Orthorhombic MgMnTe2 from first principles

MgMnTe2 was built from MgZnTe2 (Pmn21; itself made from ZnTe by substitution) by replacing Zn by Mn.

How was it computed?
PBE: plane-wave DFT (Quantum ESPRESSO), gave the structure
HSEsol: hybrid DFT (VASP), at the PBE geometry
PET-OMat-S+D3(BJ): machine-learned potential, relaxed for itself

Computing times, on virtual CPUs of a shared server
Method | k-points | One run
PBE (Quantum ESPRESSO) | 5×3×3 | 3.1 min on 4 CPUs
HSEsol (VASP) | 3×2×2 | not given
PET-OMat-S+D3(BJ) | n/a | under 1 s on 1 CPU
One run is the wall time to compute the 8-atom cell from scratch, at fixed geometry with those k-points, plus any analysis of its bands, orbitals and charges, which differs between methods.

Spin-orbit coupling is left out of the properties listed below, though the crystal holds Te. The formation energy's elemental references include antiferromagnetic fcc Mn. Bulk MgMnTe2 was computed with parallel spins. At its relaxed geometry under PBE, one antiparallel start ends about 75 meV per magnetic atom lower, so the moment, gap and stability given are not the ground state's.

Where are the atoms?
data_MgMnTe2
_symmetry_space_group_name_H-M 'Pmn21'
_symmetry_Int_Tables_number 31
_cell_length_a 4.572
_cell_length_b 7.852
_cell_length_c 7.427
_cell_angle_alpha 90
_cell_angle_beta 90
_cell_angle_gamma 90
loop_
_atom_site_label
_atom_site_fract_x
_atom_site_fract_y
_atom_site_fract_z
Mg1 0 0.4139 0.9998
Mn1 0 0.0818 0.4992
Te1 0 0.0756 0.8717
Te2 0 0.4116 0.3793

What does the calculation predict?
Property | Method and value
Band gap (eV) | PBE gives 0.63, HSEsol gives 2.28
Formation energy (eV/atom) | PBE gives −0.483, PET-OMat-S+D3(BJ) gives −0.432
Spin moment per atom (μB) | PBE gives 1.25, HSEsol gives 1.25
Volume per atom (Å³) | PBE gives 33.33, PET-OMat-S+D3(BJ) gives 31.81

In PBE the valence edge is mainly Te p and Mn d; the conduction edge is mainly Mn d.

What is known of its stability?
At 0 K, PET-OMat-S+D3(BJ) finds no imaginary vibration in a supercell of 64 atoms.